Relaxed structures: Y2O3

In Y2O3, one Y atom in 12 was replaced by Zr or La. All runs used one cell of 30 atoms, in which the atoms and the lattice relaxed.

La substituting for Y in Y2O3 (R-3c), 1 in 12, relaxed in PBEsol (VASP):
30
Lattice="-2.8926 -5.0101 0 2.8926 -5.0101 0 0 0 14.9899" pbc="T T T"
Y 0 -6.68 0.315
O -0.675 -4.827 1.265
O 1.625 -3.181 1.265
O -0.95 -2.012 1.265
La 0 0 2.008
Y 0 -3.34 2.935
O 1.187 -4.994 3.811
O -2.026 -3.541 3.811
O 0.839 -1.485 3.811
Y 0 -6.68 4.652
Y 0 0 5.394
O -0.837 -8.144 6.277
O 1.687 -6.673 6.277
O -0.85 -5.223 6.277
Y 0 -3.34 7.113
Y 0 -6.68 7.884
O 0.844 -4.797 8.745
O -1.684 -3.342 8.745
O 0.84 -1.881 8.745
Y 0 0 9.581
Y 0 -3.34 10.353
O -0.836 -8.547 11.215
O 2.035 -6.47 11.215
O -1.199 -5.023 11.215
Y 0 -6.68 12.086
Y 0 0 12.808
O 0.841 -8.169 13.72
O -1.71 -6.664 13.72
O 0.868 -5.207 13.72
Y 0 -3.34 14.619
